Computed properties of Ga2PBr (P-6m2)

Ga2PBr was modelled from In2AsBr (P-6m2; itself made from GaSe by substitution) by replacing As by P, then replacing In by Ga.

Structure relaxed by rev-vdW-DF2 in the program VASP. Also run on that structure: the hybrid HSE06@PBE (GPAW) and r2SCAN (GPAW).

Computing times, on virtual CPUs of a shared server
Method | k-points | One run
rev-vdW-DF2 (VASP) | 7×7×2 | not given
r2SCAN (GPAW) | 7×7×2 | 2.7 min on 2 CPUs
HSE06@PBE (GPAW) | 4×4×1 | 32 s on 2 CPUs
One run is the wall time to compute the 8-atom cell from scratch, at fixed geometry with those k-points, plus any analysis of its bands, orbitals and charges, which differs between methods.

A machine-learned potential finds that this structure, once disturbed, distorts and gains at least 124 meV per atom. The formation energy's elemental references include the Br2 molecule and orthorhombic P.

Property | Method and value
Band gap (eV) | rev-vdW-DF2 gives 0.84, HSE06@PBE gives 1.45, r2SCAN gives 1.10
Formation energy (eV/atom) | rev-vdW-DF2 gives −0.274
Volume per atom (Å³) | rev-vdW-DF2 gives 29.87
Harmonic-mean electron mass (m_e) | rev-vdW-DF2 gives 0.730
Harmonic-mean hole mass (m_e) | rev-vdW-DF2 gives 0.84

In rev-vdW-DF2 the gap is direct; the valence edge is mainly P p; the conduction edge is mainly Ga p.

data_Ga2PBr
_symmetry_space_group_name_H-M 'P-6m2'
_symmetry_Int_Tables_number 187
_cell_length_a 3.873
_cell_length_b 3.873
_cell_length_c 18.401
_cell_angle_alpha 90
_cell_angle_beta 90
_cell_angle_gamma 120
loop_
_atom_site_label
_atom_site_fract_x
_atom_site_fract_y
_atom_site_fract_z
P1 0.6667 0.3333 0.3729
Br1 0 0 0.1953
Ga1 0.6667 0.3333 0.1046
Ga2 0 0 0.3985